Relaxed structures: Ag6ZnSn2

One point defect at a time was put into Ag6ZnSn2: Ag vacancy (10-fold site); Zn-on-Ag antisite (11-fold site). The perfect cell has 27 atoms. Its lattice was held, and the atoms relaxed.

Ag6ZnSn2 (Immm), relaxed in PBEsol:
{"group": "Immm", "cell": {"a": 3.045, "b": 7.954, "c": 13.892}, "sites": [["Ag", "4g", 0, 0.2823, 0], ["Ag", "8l", 0, 0.3201, 0.3346], ["Sn", "4j", 0, 0.5, 0.1595], ["Zn", "2b", 0, 0.5, 0.5]]}

Ag6ZnSn2 (Immm), relaxed in r2SCAN+rVV10:
{"group": "Immm", "cell": {"a": 3.058, "b": 7.989, "c": 13.976}, "sites": [["Ag", "4g", 0, 0.2824, 0], ["Ag", "8l", 0, 0.3209, 0.3351], ["Sn", "4j", 0, 0.5, 0.1598], ["Zn", "2b", 0, 0.5, 0.5]]}

A neutral Ag vacancy (10-fold site) in Ag6ZnSn2 (Immm), 27-atom cell, relaxed in r2SCAN:
{"group": "Imm2", "cell": {"a": 9.263, "b": 14.049, "c": 8.033}, "sites": [["Ag", "2a", 0, 0, 0.2733], ["Ag", "4c", 0.1654, 0.5, 0.2212], ["Ag", "4c", 0.1657, 0.5, 0.7829], ["Ag", "4d", 0, 0.3316, 0.3235], ["Ag", "4d", 0, 0.334, 0.6801], ["Ag", "8e", 0.1628, 0.1631, 0.8194], ["Ag", "8e", 0.1668, 0.1644, 0.1774], ["Sn", "4d", 0, 0.1528, 0.5055], ["Sn", "8e", 0.1696, 0.3406, 0.0017], ["Zn", "2b", 0, 0.5, 0.5006], ["Zn", "4c", 0.166, 0, 0.9934]]}

A neutral Ag vacancy (10-fold site) in Ag6ZnSn2 (Immm), 27-atom cell, relaxed in PBEsol:
{"group": "Imm2", "cell": {"a": 9.134, "b": 13.892, "c": 7.954}, "sites": [["Ag", "2a", 0, 0, 0.2667], ["Ag", "4c", 0.1627, 0.5, 0.2181], ["Ag", "4c", 0.1637, 0.5, 0.7845], ["Ag", "4d", 0, 0.3285, 0.3247], ["Ag", "4d", 0, 0.3315, 0.6797], ["Ag", "8e", 0.1652, 0.1632, 0.8185], ["Ag", "8e", 0.1683, 0.1643, 0.1793], ["Sn", "4d", 0, 0.1439, 0.5099], ["Sn", "8e", 0.1685, 0.3392, 0.0012], ["Zn", "2b", 0, 0.5, 0.5003], ["Zn", "4c", 0.1694, 0, 0.9922]]}

A neutral Ag vacancy (10-fold site) in Ag6ZnSn2 (Immm), 27-atom cell, relaxed in r2SCAN+rVV10:
{"group": "Imm2", "cell": {"a": 9.173, "b": 13.976, "c": 7.989}, "sites": [["Ag", "2a", 0, 0, 0.2714], ["Ag", "4c", 0.1648, 0.5, 0.783], ["Ag", "4c", 0.1648, 0.5, 0.2198], ["Ag", "4d", 0, 0.3301, 0.3245], ["Ag", "4d", 0, 0.3329, 0.6791], ["Ag", "8e", 0.1638, 0.163, 0.8197], ["Ag", "8e", 0.1676, 0.1645, 0.178], ["Sn", "4d", 0, 0.1483, 0.5081], ["Sn", "8e", 0.1691, 0.3401, 0.0013], ["Zn", "2b", 0, 0.5, 0.5], ["Zn", "4c", 0.1651, 0, 0.9925]]}

A neutral Zn-on-Ag antisite (11-fold site) in Ag6ZnSn2 (Immm), 27-atom cell, relaxed in r2SCAN:
27
Lattice="0 -8.0331 0 9.2632 0 0 -4.6316 -4.0166 7.0244" pbc="T T T"
Zn 7.719 -8.02 0.025
Ag 3.088 -5.759 0.006
Ag 3.088 -2.286 0.002
Sn 0.005 -4.009 2.236
Sn 6.171 -4.009 2.236
Ag 1.552 -6.593 2.322
Ag 4.623 -6.593 2.322
Ag 7.719 -6.582 2.315
Sn 3.088 -4.044 2.283
Ag 1.544 -1.451 2.309
Ag 4.631 -1.451 2.309
Ag 7.719 -1.443 2.306
Ag 3.088 -10.661 4.727
Ag -3.076 -10.609 4.706
Ag -0.012 -10.609 4.706
Ag -3.087 -5.463 4.699
Ag -0.001 -5.463 4.699
Sn -1.544 -8.038 4.771
Sn 1.554 -8.028 4.772
Sn 4.621 -8.028 4.772
Zn 3.088 -5.404 4.777
Ag -4.624 -9.789 7.02
Ag 1.537 -9.789 7.02
Ag 1.561 -6.26 6.993
Ag 4.614 -6.26 6.993
Zn -3.06 -4.02 7.019
Zn -0.027 -4.02 7.019

A neutral Zn-on-Ag antisite (11-fold site) in Ag6ZnSn2 (Immm), 27-atom cell, relaxed in PBEsol:
27
Lattice="0 -7.9544 0 9.1337 0 0 -4.5668 -3.9772 6.9459" pbc="T T T"
Zn 7.611 -7.939 0.033
Ag 3.045 -5.705 0.004
Sn 0.002 -3.972 2.207
Sn 3.045 -3.989 2.23
Sn 6.087 -3.972 2.207
Ag 1.537 -6.52 2.311
Ag 4.552 -6.52 2.311
Ag 7.611 -6.512 2.303
Ag 1.522 -1.439 2.289
Ag 4.567 -1.439 2.289
Ag 7.611 -1.436 2.29
Ag -3.037 -10.501 4.645
Ag -0.007 -10.501 4.645
Ag 0.007 -5.416 4.639
Ag 6.082 -5.416 4.639
Ag 3.045 -10.553 4.662
Sn -1.522 -7.962 4.725
Sn 1.532 -7.959 4.726
Sn 4.557 -7.959 4.726
Zn 3.045 -5.342 4.712
Ag -4.56 -9.691 6.945
Ag 1.515 -9.691 6.945
Ag -1.522 -6.235 6.939
Ag 1.542 -6.207 6.915
Ag 4.547 -6.207 6.915
Zn -3.028 -3.98 6.941
Zn -0.017 -3.98 6.941

A neutral Zn-on-Ag antisite (11-fold site) in Ag6ZnSn2 (Immm), 27-atom cell, relaxed in r2SCAN+rVV10:
27
Lattice="0 -7.9892 0 9.1727 0 0 -4.5863 -3.9946 6.988" pbc="T T T"
Zn 7.644 -7.977 0.023
Ag 3.058 -5.719 0.006
Ag 3.058 -2.281 0.001
Sn 0.004 -3.987 2.22
Sn 6.111 -3.987 2.22
Ag 1.537 -6.558 2.315
Ag 4.578 -6.558 2.315
Ag 7.644 -6.547 2.305
Sn 3.058 -4.02 2.269
Ag 1.53 -1.44 2.3
Ag 4.585 -1.44 2.3
Ag 7.644 -1.433 2.296
Ag -3.046 -10.553 4.679
Ag -0.012 -10.553 4.679
Ag 3.058 -10.603 4.699
Sn -1.529 -7.994 4.747
Ag -3.058 -5.431 4.672
Ag 0 -5.431 4.672
Zn 3.058 -5.377 4.748
Sn 1.538 -7.985 4.753
Sn 4.577 -7.985 4.753
Ag -4.578 -9.732 6.984
Ag 1.521 -9.732 6.984
Ag 1.544 -6.229 6.958
Ag 4.571 -6.229 6.958
Zn -3.026 -3.997 6.983
Zn -0.031 -3.997 6.983
